Relaxed structures from a DFT study of La on Si's site in SiC (F-43m)

They can include metastable forms and reference structures, such as a clean host or a free molecule. Learned potentials proposed many of the starting structures, and made any amorphous part.

A periodic cell (C36LaSi35, net moment 1 μB), relaxed in DD-RSH-CAM:
72
Lattice="0 -4.3567 8.7134 8.7134 0 4.3567 -4.3567 8.7134 0" pbc="T T T"
C -1.068 3.254 1.084
C 1.304 1.258 1.29
Si 2.237 0.012 2.224
Si 0.055 2.218 2.222
Si -2.169 4.353 2.186
Si 2.19 4.37 2.195
Si 0.007 6.525 2.183
C -1.069 1.096 3.237
C 1.106 -1.097 3.27
C 3.323 1.092 3.317
C 1.113 3.307 3.307
C -1.078 5.437 3.274
C 3.262 5.466 3.287
C 1.106 7.625 3.286
Si 0.021 0.027 4.316
Si -2.161 2.169 4.341
Si 4.383 0.002 4.381
Si 2.203 2.186 4.37
Si 6.447 2.284 4.361
Si 0.008 4.346 4.365
Si 4.334 4.394 4.375
Si -2.166 6.529 4.358
Si 2.14 6.483 4.412
C 3.279 -1.098 5.447
C 1.109 1.081 5.439
C -1.055 3.239 5.405
C 5.479 1.084 5.455
C 3.279 3.273 5.464
C -3.266 5.427 5.452
C 1.048 5.405 5.472
C 5.456 5.44 5.461
C 3.098 7.409 5.666
Si 0.013 -2.086 6.428
Si 2.193 -0.007 6.531
Si 0.013 2.157 6.527
Si 4.367 2.181 6.547
Si -2.139 4.304 6.499
Si -0.014 6.519 6.545
Si 6.51 -0.039 6.593
Si 2.174 4.343 6.558
Si 4.349 6.483 6.595
C -3.073 3.063 7.462
C 1.104 -1.118 7.623
C 5.394 -1.102 7.645
C -1.04 1.037 7.621
C 3.271 1.087 7.623
C 1.083 3.248 7.632
C 5.457 3.262 7.631
C -1.116 5.427 7.614
C 3.267 5.391 7.68
Si 2.234 -2.154 8.745
Si 6.518 -2.18 8.695
Si 0.027 -0.023 8.708
Si 4.356 0 8.714
Si -2.132 2.125 8.701
Si 2.179 2.165 8.719
Si -0.037 4.339 8.686
Si 4.357 4.329 8.737
C 5.375 -3.257 9.748
C 7.615 -1.035 9.727
C 3.291 -1.04 9.81
C 1.096 1.079 9.809
C 5.458 1.068 9.752
C -1.083 3.252 9.809
C 3.272 3.252 9.831
Si 2.078 4.348 10.796
Si 4.341 -2.157 10.892
Si 6.54 0.019 10.869
Si 4.395 2.124 10.869
C 7.278 -2.913 11.62
C 5.396 -1.018 11.967
La 8.577 -4.24 12.966

A periodic cell (C36LaSi35, charge +3), relaxed in DD-RSH-CAM:
72
Lattice="0 -4.3567 8.7134 8.7134 0 4.3567 -4.3567 8.7134 0" pbc="T T T"
C -1.068 3.27 1.068
C 1.269 1.253 1.253
Si 2.233 -0.033 2.215
Si -0.008 2.24 2.217
Si -2.159 4.354 2.188
Si 0.029 6.528 2.178
C -1.071 1.102 3.243
C 1.108 -1.096 3.272
C 3.297 1.104 3.291
C 1.116 3.281 3.286
C -1.065 5.447 3.264
C 3.276 5.46 3.284
C 1.14 7.64 3.29
Si 0.024 0.032 4.326
Si -2.175 2.181 4.349
Si 6.469 2.302 4.345
Si 4.378 -0.002 4.366
La 8.351 0.007 4.36
Si 2.192 2.178 4.37
Si -0.021 4.349 4.366
Si 4.344 4.369 4.371
Si 2.107 6.421 4.373
Si -2.143 6.538 4.355
C 3.288 -1.086 5.442
C 1.099 1.094 5.436
C 5.502 1.08 5.426
C -1.085 3.243 5.444
C -3.253 5.452 5.432
C 3.283 3.265 5.454
C 1.053 5.392 5.483
C 5.455 5.432 5.457
C 3.072 7.305 5.776
Si 0.049 -2.057 6.404
Si 2.201 0.019 6.517
Si 0.01 2.166 6.537
Si 4.378 2.188 6.538
Si -2.149 4.38 6.507
Si -0.017 6.528 6.536
Si 6.472 0.007 6.648
Si 2.183 4.322 6.563
Si 4.407 6.415 6.661
C -3.113 3.118 7.489
C 1.101 -1.077 7.601
C 5.409 -1.123 7.647
C -1.074 1.065 7.61
C 3.285 1.096 7.61
C 1.085 3.251 7.632
C 5.466 3.267 7.625
C -1.099 5.446 7.622
C 3.262 5.378 7.691
Si 6.539 -2.181 8.71
Si 2.218 -2.132 8.681
Si 0.023 0.002 8.701
Si 4.348 0.007 8.703
Si -2.13 2.135 8.741
Si 2.184 2.168 8.705
Si -0.016 4.346 8.691
Si 4.379 4.325 8.741
C 7.621 -1.026 9.723
C 5.395 -3.242 9.766
C 3.269 -1.061 9.81
C 1.101 1.087 9.798
C 5.456 1.063 9.756
C -1.07 3.261 9.809
C 3.282 3.255 9.821
Si 4.365 2.122 10.848
Si 2.11 4.354 10.776
Si 4.336 -2.164 10.883
Si 2.176 0.012 10.889
Si 6.544 0.015 10.861
C 7.424 -2.944 11.651
C 5.406 -1.038 11.945

A periodic cell (C36LaSi35, charge +2, atomic moments summing to 0.6 μB), relaxed in r2SCAN:
72
Lattice="0 -4.3567 8.7134 8.7134 0 4.3567 -4.3567 8.7134 0" pbc="T T T"
C -1.085 3.275 1.104
C 1.212 1.18 1.205
Si 2.205 0.011 2.211
Si 0.029 2.192 2.191
Si -2.169 4.357 2.209
Si 2.176 4.361 2.186
Si -0.002 6.529 2.197
C 1.104 -1.092 3.29
C -1.072 1.103 3.26
C 3.299 1.095 3.297
C 1.101 3.285 3.285
C -1.09 5.449 3.295
C 3.261 5.469 3.283
C 1.087 7.645 3.285
Si 0.018 0.028 4.337
Si -2.162 2.18 4.338
Si 0.014 4.352 4.349
Si 4.359 0.019 4.385
Si 2.193 2.185 4.364
Si 6.433 2.302 4.398
Si 4.331 4.391 4.383
Si -2.166 6.542 4.386
Si 2.113 6.487 4.357
C 1.11 1.082 5.447
C -1.041 3.232 5.417
C 3.275 -1.085 5.463
C 5.445 1.113 5.465
C 3.265 3.28 5.46
C -3.283 5.426 5.496
C 1.064 5.423 5.471
C 5.456 5.445 5.466
C 3.079 7.43 5.661
Si 4.348 -2.177 6.542
Si -0.002 -2.061 6.467
Si 2.191 0.003 6.545
Si 0.034 2.152 6.541
Si -2.072 4.344 6.472
Si 6.502 0.042 6.586
Si 4.346 2.2 6.558
Si 2.177 4.348 6.553
Si 4.393 6.498 6.604
C -2.958 2.95 7.421
C 1.103 -1.113 7.635
C 5.424 -1.09 7.627
C -1.024 1.024 7.621
C 3.262 1.103 7.639
C 1.093 3.261 7.638
C 5.447 3.275 7.645
C -1.098 5.431 7.625
C 3.263 5.421 7.659
Si 2.213 -2.163 8.745
Si 6.522 -2.17 8.694
Si 0.033 -0.029 8.732
Si 4.346 0 8.7
Si 2.171 2.177 8.734
Si -0.021 4.341 8.697
Si 4.357 4.346 8.737
Si -2.065 2.071 8.757
C 7.601 -1.045 9.749
C 5.386 -3.232 9.754
C 3.282 -1.052 9.806
C 1.09 1.09 9.822
C 5.472 1.063 9.753
C -1.078 3.261 9.817
C 3.273 3.284 9.855
Si 4.361 2.072 10.826
Si 2.053 4.377 10.818
Si 4.335 -2.15 10.903
Si 6.537 0.01 10.89
C 7.291 -2.936 11.751
C 5.386 -1.01 11.977
La 4.298 4.331 12.705
